Relaxed structures: Ge

Films of Ge with (10-10) faces were cut to different thicknesses. Hydrogen caps every broken bond. The in-plane lattice was held at the bulk's, and all atoms relaxed.

The (10-10) surface of Ge (P63/mmc), 3.5 Å film, hydrogen-capped, relaxed in r2SCAN:
16
Lattice="4.0038 0 0 0 13.1403 0 0 0 18.2544" pbc="T T F"
H 0 1.566 6.58
H 0 5.004 6.58
H 2.002 8.274 7.699
H 2.002 11.437 7.699
Ge 0 2.065 8.032
Ge 0 4.505 8.032
Ge 2.002 1.21 9.103
Ge 2.002 5.361 9.103
Ge 2.002 7.78 9.152
Ge 2.002 11.931 9.152
Ge 0 8.635 10.222
Ge 0 11.076 10.222
H 2.002 1.704 10.555
H 2.002 4.866 10.555
H 0 8.137 11.674
H 0 11.574 11.674

The (10-10) surface of Ge (P63/mmc), 3.5 Å film, hydrogen-capped, relaxed in PBEsol:
16
Lattice="4.0087 0 0 0 13.1339 0 0 0 18.2544" pbc="T T F"
H 0 1.561 6.567
H 0 5.006 6.567
H 2.004 8.28 7.691
H 2.004 11.421 7.691
Ge 0 2.063 8.03
Ge 0 4.504 8.03
Ge 2.004 1.21 9.101
Ge 2.004 5.357 9.101
Ge 2.004 7.777 9.153
Ge 2.004 11.924 9.153
Ge 0 8.63 10.224
Ge 0 11.071 10.224
H 2.004 1.713 10.564
H 2.004 4.854 10.564
H 0 8.128 11.688
H 0 11.573 11.688

The (10-10) surface of Ge (P63/mmc), 6.9 Å film, hydrogen-capped, relaxed in r2SCAN:
24
Lattice="4.0038 0 0 0 13.1403 0 0 0 21.7261" pbc="T T F"
H 0 1.557 6.585
H 0 5.013 6.585
H 2.002 8.271 7.707
H 2.002 11.439 7.707
Ge 0 2.061 8.039
Ge 0 4.509 8.039
Ge 2.002 1.226 9.153
Ge 2.002 5.344 9.153
Ge 2.002 7.781 9.166
Ge 2.002 11.929 9.166
Ge 0 8.622 10.279
Ge 0 11.089 10.279
Ge 2.002 2.052 11.448
Ge 2.002 4.518 11.448
Ge 0 1.211 12.56
Ge 0 5.359 12.56
Ge 0 7.796 12.573
Ge 0 11.915 12.573
Ge 2.002 8.631 13.687
Ge 2.002 11.079 13.687
H 0 1.701 14.019
H 0 4.869 14.019
H 2.002 8.127 15.141
H 2.002 11.583 15.141

The (10-10) surface of Ge (P63/mmc), 6.9 Å film, hydrogen-capped, relaxed in PBEsol:
24
Lattice="4.0087 0 0 0 13.1339 0 0 0 21.7261" pbc="T T F"
H 0 1.553 6.576
H 0 5.014 6.576
H 2.004 8.28 7.698
H 2.004 11.421 7.698
Ge 0 2.059 8.043
Ge 0 4.508 8.043
Ge 2.004 1.224 9.154
Ge 2.004 5.343 9.154
Ge 2.004 7.781 9.168
Ge 2.004 11.92 9.168
Ge 0 8.617 10.28
Ge 0 11.084 10.28
Ge 2.004 2.05 11.446
Ge 2.004 4.517 11.446
Ge 0 1.214 12.559
Ge 0 5.353 12.559
Ge 0 7.791 12.572
Ge 0 11.91 12.572
Ge 2.004 8.626 13.684
Ge 2.004 11.075 13.684
H 0 1.713 14.028
H 0 4.854 14.028
H 2.004 8.12 15.15
H 2.004 11.581 15.15

The (10-10) surface of Ge (P63/mmc), 10.4 Å film, hydrogen-capped, relaxed in r2SCAN:
32
Lattice="4.0038 0 0 0 13.1403 0 0 0 25.1977" pbc="T T F"
H 0 1.558 6.586
H 0 5.013 6.586
H 2.002 8.277 7.718
H 2.002 11.433 7.718
Ge 0 2.061 8.04
Ge 0 4.509 8.04
Ge 2.002 1.225 9.155
Ge 2.002 5.345 9.155
Ge 2.002 7.781 9.176
Ge 2.002 11.929 9.176
Ge 0 8.621 10.291
Ge 0 11.089 10.291
Ge 2.002 2.049 11.455
Ge 2.002 4.522 11.455
Ge 0 1.226 12.605
Ge 0 5.344 12.605
Ge 0 7.796 12.593
Ge 0 11.915 12.593
Ge 2.002 8.619 13.743
Ge 2.002 11.092 13.743
Ge 0 2.051 14.907
Ge 0 4.519 14.907
Ge 2.002 1.211 16.022
Ge 2.002 5.359 16.022
Ge 2.002 7.795 16.043
Ge 2.002 11.916 16.043
Ge 0 8.631 17.158
Ge 0 11.079 17.158
H 2.002 1.707 17.48
H 2.002 4.863 17.48
H 0 8.128 18.612
H 0 11.583 18.612

The (10-10) surface of Ge (P63/mmc), 10.4 Å film, hydrogen-capped, relaxed in PBEsol:
32
Lattice="4.0087 0 0 0 13.1339 0 0 0 25.1977" pbc="T T F"
H 0 1.552 6.579
H 0 5.015 6.579
H 2.004 8.284 7.709
H 2.004 11.417 7.709
Ge 0 2.059 8.046
Ge 0 4.508 8.046
Ge 2.004 1.224 9.158
Ge 2.004 5.343 9.158
Ge 2.004 7.78 9.179
Ge 2.004 11.921 9.179
Ge 0 8.617 10.293
Ge 0 11.084 10.293
Ge 2.004 2.047 11.457
Ge 2.004 4.52 11.457
Ge 0 1.225 12.605
Ge 0 5.342 12.605
Ge 0 7.792 12.593
Ge 0 11.909 12.593
Ge 2.004 8.614 13.741
Ge 2.004 11.087 13.741
Ge 0 2.05 14.905
Ge 0 4.517 14.905
Ge 2.004 1.213 16.019
Ge 2.004 5.354 16.019
Ge 2.004 7.791 16.039
Ge 2.004 11.91 16.039
Ge 0 8.626 17.152
Ge 0 11.074 17.152
H 2.004 1.717 17.488
H 2.004 4.85 17.488
H 0 8.119 18.619
H 0 11.582 18.619

The (10-10) surface of Ge (P63/mmc), 13.9 Å film, hydrogen-capped, relaxed in r2SCAN:
40
Lattice="4.0038 0 0 0 13.1403 0 0 0 28.6693" pbc="T T F"
H 0 1.557 6.589
H 0 5.013 6.589
H 2.002 8.279 7.725
H 2.002 11.431 7.725
Ge 0 2.061 8.043
Ge 0 4.509 8.043
Ge 2.002 1.225 9.159
Ge 2.002 5.345 9.159
Ge 2.002 7.782 9.182
Ge 2.002 11.929 9.182
Ge 0 8.621 10.298
Ge 0 11.089 10.298
Ge 2.002 2.049 11.459
Ge 2.002 4.521 11.459
Ge 0 1.225 12.61
Ge 0 5.345 12.61
Ge 0 7.795 12.601
Ge 0 11.916 12.601
Ge 2.002 8.618 13.752
Ge 2.002 11.092 13.752
Ge 0 2.048 14.918
Ge 0 4.522 14.918
Ge 2.002 1.225 16.069
Ge 2.002 5.345 16.069
Ge 2.002 7.796 16.06
Ge 2.002 11.915 16.06
Ge 0 8.619 17.21
Ge 0 11.091 17.21
Ge 2.002 2.051 18.372
Ge 2.002 4.519 18.372
Ge 0 1.211 19.487
Ge 0 5.359 19.487
Ge 0 7.795 19.511
Ge 0 11.916 19.511
Ge 2.002 8.631 20.626
Ge 2.002 11.079 20.626
H 0 1.709 20.945
H 0 4.861 20.945
H 2.002 8.128 22.08
H 2.002 11.583 22.08

The (10-10) surface of Ge (P63/mmc), 13.9 Å film, hydrogen-capped, relaxed in PBEsol:
40
Lattice="4.0087 0 0 0 13.1339 0 0 0 28.6693" pbc="T T F"
H 0 1.552 6.584
H 0 5.015 6.584
H 2.004 8.286 7.718
H 2.004 11.415 7.718
Ge 0 2.059 8.051
Ge 0 4.508 8.051
Ge 2.004 1.224 9.164
Ge 2.004 5.343 9.164
Ge 2.004 7.78 9.187
Ge 2.004 11.921 9.187
Ge 0 8.617 10.302
Ge 0 11.084 10.302
Ge 2.004 2.047 11.463
Ge 2.004 4.52 11.463
Ge 0 1.226 12.611
Ge 0 5.341 12.611
Ge 0 7.791 12.603
Ge 0 11.91 12.603
Ge 2.004 8.614 13.75
Ge 2.004 11.087 13.75
Ge 0 2.047 14.919
Ge 0 4.52 14.919
Ge 2.004 1.224 16.066
Ge 2.004 5.343 16.066
Ge 2.004 7.793 16.058
Ge 2.004 11.908 16.058
Ge 0 8.614 17.206
Ge 0 11.087 17.206
Ge 2.004 2.05 18.368
Ge 2.004 4.517 18.368
Ge 0 1.213 19.483
Ge 0 5.354 19.483
Ge 0 7.791 19.505
Ge 0 11.91 19.505
Ge 2.004 8.626 20.619
Ge 2.004 11.075 20.619
H 0 1.719 20.951
H 0 4.848 20.951
H 2.004 8.119 22.085
H 2.004 11.582 22.085
